Relaxed structures: InNiSn

In InNiSn, every Ni atom was replaced by Li, Cu or Au. Each began in the structure of InNiSn, and the atoms and the lattice relaxed within its symmetry.

InNiSn (F-43m), relaxed in WC (GPAW):
{"group": "F-43m", "cell": {"a": 6.142}, "sites": [["In", "4c", 0.25, 0.25, 0.25], ["Ni", "4a", 0, 0, 0], ["Sn", "4d", 0.25, 0.25, 0.75]]}

InNiSn (F-43m), relaxed in OFR2 (VASP):
{"group": "F-43m", "cell": {"a": 6.138}, "sites": [["In", "4c", 0.25, 0.25, 0.25], ["Ni", "4a", 0, 0, 0], ["Sn", "4d", 0.25, 0.25, 0.75]]}

InNiSn (F-43m), relaxed in HSEsol (our DFT code):
{"group": "F-43m", "cell": {"a": 6.091}, "sites": [["In", "4c", 0.25, 0.25, 0.25], ["Ni", "4a", 0, 0, 0], ["Sn", "4d", 0.25, 0.25, 0.75]]}

InLiSn (F-43m), relaxed in r2SCAN (our DFT code):
{"group": "F-43m", "cell": {"a": 6.492}, "sites": [["In", "4c", 0.25, 0.25, 0.25], ["Li", "4a", 0, 0, 0], ["Sn", "4d", 0.25, 0.25, 0.75]]}

InLiSn (F-43m), relaxed in PBEsol (our DFT code):
{"group": "F-43m", "cell": {"a": 6.436}, "sites": [["In", "4c", 0.25, 0.25, 0.25], ["Li", "4a", 0, 0, 0], ["Sn", "4d", 0.25, 0.25, 0.75]]}

InLiSn (F-43m), relaxed in WC (GPAW):
{"group": "F-43m", "cell": {"a": 6.451}, "sites": [["In", "4c", 0.25, 0.25, 0.25], ["Li", "4a", 0, 0, 0], ["Sn", "4d", 0.25, 0.25, 0.75]]}

InLiSn (F-43m), relaxed in r2SCAN+rVV10 (VASP):
{"group": "F-43m", "cell": {"a": 6.462}, "sites": [["In", "4c", 0.25, 0.25, 0.25], ["Li", "4a", 0, 0, 0], ["Sn", "4d", 0.25, 0.25, 0.75]]}

InLiSn (F-43m), relaxed in OFR2 (VASP):
{"group": "F-43m", "cell": {"a": 6.437}, "sites": [["In", "4c", 0.25, 0.25, 0.25], ["Li", "4a", 0, 0, 0], ["Sn", "4d", 0.25, 0.25, 0.75]]}

InLiSn (F-43m), relaxed in HSE06 (our DFT code):
{"group": "F-43m", "cell": {"a": 6.485}, "sites": [["In", "4c", 0.25, 0.25, 0.25], ["Li", "4a", 0, 0, 0], ["Sn", "4d", 0.25, 0.25, 0.75]]}

InLiSn (F-43m), relaxed in HSEsol (our DFT code):
{"group": "F-43m", "cell": {"a": 6.409}, "sites": [["In", "4c", 0.25, 0.25, 0.25], ["Li", "4a", 0, 0, 0], ["Sn", "4d", 0.25, 0.25, 0.75]]}

InCuSn (F-43m), relaxed in WC (GPAW):
{"group": "F-43m", "cell": {"a": 6.322}, "sites": [["Cu", "4a", 0, 0, 0], ["In", "4c", 0.25, 0.25, 0.25], ["Sn", "4d", 0.25, 0.25, 0.75]]}

InCuSn (F-43m), relaxed in r2SCAN+rVV10 (VASP):
{"group": "F-43m", "cell": {"a": 6.325}, "sites": [["Cu", "4a", 0, 0, 0], ["In", "4c", 0.25, 0.25, 0.25], ["Sn", "4d", 0.25, 0.25, 0.75]]}

InCuSn (F-43m), relaxed in OFR2 (VASP):
{"group": "F-43m", "cell": {"a": 6.311}, "sites": [["Cu", "4a", 0, 0, 0], ["In", "4c", 0.25, 0.25, 0.25], ["Sn", "4d", 0.25, 0.25, 0.75]]}

InCuSn (F-43m), relaxed in HSE06 (our DFT code):
{"group": "F-43m", "cell": {"a": 6.393}, "sites": [["Cu", "4a", 0, 0, 0], ["In", "4c", 0.25, 0.25, 0.25], ["Sn", "4d", 0.25, 0.25, 0.75]]}

InCuSn (F-43m), relaxed in HSEsol (our DFT code):
{"group": "F-43m", "cell": {"a": 6.311}, "sites": [["Cu", "4a", 0, 0, 0], ["In", "4c", 0.25, 0.25, 0.25], ["Sn", "4d", 0.25, 0.25, 0.75]]}

InAuSn (F-43m), relaxed in WC (GPAW):
{"group": "F-43m", "cell": {"a": 6.609}, "sites": [["Au", "4a", 0, 0, 0], ["In", "4c", 0.25, 0.25, 0.25], ["Sn", "4d", 0.25, 0.25, 0.75]]}

InAuSn (F-43m), relaxed in r2SCAN+rVV10 (VASP):
{"group": "F-43m", "cell": {"a": 6.601}, "sites": [["Au", "4a", 0, 0, 0], ["In", "4c", 0.25, 0.25, 0.25], ["Sn", "4d", 0.25, 0.25, 0.75]]}

InAuSn (F-43m), relaxed in OFR2 (VASP):
{"group": "F-43m", "cell": {"a": 6.594}, "sites": [["Au", "4a", 0, 0, 0], ["In", "4c", 0.25, 0.25, 0.25], ["Sn", "4d", 0.25, 0.25, 0.75]]}

InAuSn (F-43m), relaxed in HSEsol (our DFT code):
{"group": "F-43m", "cell": {"a": 6.567}, "sites": [["Au", "4a", 0, 0, 0], ["In", "4c", 0.25, 0.25, 0.25], ["Sn", "4d", 0.25, 0.25, 0.75]]}

InAuSn (F-43m), held on the lattice of InNiSn, relaxed in r2SCAN (our DFT code):
{"group": "F-43m", "cell": {"a": 6.168}, "sites": [["Au", "4a", 0, 0, 0], ["In", "4c", 0.25, 0.25, 0.25], ["Sn", "4d", 0.25, 0.25, 0.75]]}

InAuSn (F-43m), held on the lattice of InNiSn, relaxed in PBEsol (our DFT code):
{"group": "F-43m", "cell": {"a": 6.139}, "sites": [["Au", "4a", 0, 0, 0], ["In", "4c", 0.25, 0.25, 0.25], ["Sn", "4d", 0.25, 0.25, 0.75]]}

InAuSn (F-43m), held on the lattice of InNiSn, relaxed in WC (GPAW):
{"group": "F-43m", "cell": {"a": 6.142}, "sites": [["Au", "4a", 0, 0, 0], ["In", "4c", 0.25, 0.25, 0.25], ["Sn", "4d", 0.25, 0.25, 0.75]]}

InAuSn (F-43m), held on the lattice of InNiSn, relaxed in r2SCAN+rVV10 (VASP):
{"group": "F-43m", "cell": {"a": 6.147}, "sites": [["Au", "4a", 0, 0, 0], ["In", "4c", 0.25, 0.25, 0.25], ["Sn", "4d", 0.25, 0.25, 0.75]]}

InAuSn (F-43m), held on the lattice of InNiSn, relaxed in OFR2 (VASP):
{"group": "F-43m", "cell": {"a": 6.138}, "sites": [["Au", "4a", 0, 0, 0], ["In", "4c", 0.25, 0.25, 0.25], ["Sn", "4d", 0.25, 0.25, 0.75]]}

InAuSn (F-43m), held on the lattice of InNiSn, relaxed in HSE06 (our DFT code):
{"group": "F-43m", "cell": {"a": 6.16}, "sites": [["Au", "4a", 0, 0, 0], ["In", "4c", 0.25, 0.25, 0.25], ["Sn", "4d", 0.25, 0.25, 0.75]]}

InAuSn (F-43m), held on the lattice of InNiSn, relaxed in HSEsol (our DFT code):
{"group": "F-43m", "cell": {"a": 6.091}, "sites": [["Au", "4a", 0, 0, 0], ["In", "4c", 0.25, 0.25, 0.25], ["Sn", "4d", 0.25, 0.25, 0.75]]}
